Relaxed structures: GeBi2Sb2Te7

In GeBi2Sb2Te7, one Sb atom in 6 (site 2 of 2) was replaced by Ti or Sn. All runs used one cell of 36 atoms, in which the atoms and the lattice relaxed.

GeBi2Sb2Te7 (P3m1), relaxed in rev-vdW-DF2 (VASP):
{"group": "P3m1", "cell": {"a": 4.349, "c": 23.678}, "sites": [["Bi", "1c", "2/3", "1/3", 0.0824], ["Bi", "1c", "2/3", "1/3", 0.3448], ["Ge", "1a", 0, 0, 0.5039], ["Sb", "1b", "1/3", "2/3", 0.658], ["Sb", "1b", "1/3", "2/3", 0.9117], ["Te", "1a", 0, 0, 0.2696], ["Te", "1a", 0, 0, 0.73], ["Te", "1a", 0, 0, 0.9946], ["Te", "1b", "1/3", "2/3", 0.1579], ["Te", "1b", "1/3", "2/3", 0.4334], ["Te", "1c", "2/3", "1/3", 0.5741], ["Te", "1c", "2/3", "1/3", 0.8396]]}

Ti substituting for Sb (site 2 of 2) in GeBi2Sb2Te7 (P3m1), 1 in 6, spin-polarized, relaxed in rev-vdW-DF2 (VASP):
{"group": "P31m", "cell": {"a": 7.495, "c": 23.729}, "sites": [["Bi", "3c", 0, 0.664, 0.3464], ["Bi", "3c", 0, "2/3", 0.0812], ["Ge", "3c", 0, 0.3293, 0.5062], ["Sb", "1a", 0, 0, 0.909], ["Sb", "2b", "1/3", "2/3", 0.6598], ["Sb", "2b", "1/3", "2/3", 0.9106], ["Te", "1a", 0, 0, 0.1572], ["Te", "1a", 0, 0, 0.4371], ["Te", "2b", "1/3", "2/3", 0.1572], ["Te", "2b", "1/3", "2/3", 0.4368], ["Te", "3c", 0, 0.3054, 0.7219], ["Te", "3c", 0, 0.3329, 0.2714], ["Te", "3c", 0, 0.3345, 0.9942], ["Te", "3c", 0, 0.6667, 0.8385], ["Te", "3c", 0, 0.6862, 0.5794], ["Ti", "1a", 0, 0, 0.6503]]}

Sn substituting for Sb (site 2 of 2) in GeBi2Sb2Te7 (P3m1), 1 in 6, relaxed in rev-vdW-DF2 (VASP):
{"group": "P31m", "cell": {"a": 7.514, "c": 23.731}, "sites": [["Bi", "3c", 0, 0.6666, 0.0827], ["Bi", "3c", 0, 0.6678, 0.3449], ["Ge", "3c", 0, 0.3346, 0.5047], ["Sb", "1a", 0, 0, 0.911], ["Sb", "2b", "1/3", "2/3", 0.6597], ["Sb", "2b", "1/3", "2/3", 0.9116], ["Sn", "1a", 0, 0, 0.6573], ["Te", "1a", 0, 0, 0.1583], ["Te", "1a", 0, 0, 0.4319], ["Te", "2b", "1/3", "2/3", 0.1583], ["Te", "2b", "1/3", "2/3", 0.4329], ["Te", "3c", 0, 0.3336, 0.9949], ["Te", "3c", 0, 0.3338, 0.2691], ["Te", "3c", 0, 0.3344, 0.7304], ["Te", "3c", 0, 0.6635, 0.5726], ["Te", "3c", 0, 0.6676, 0.8394]]}
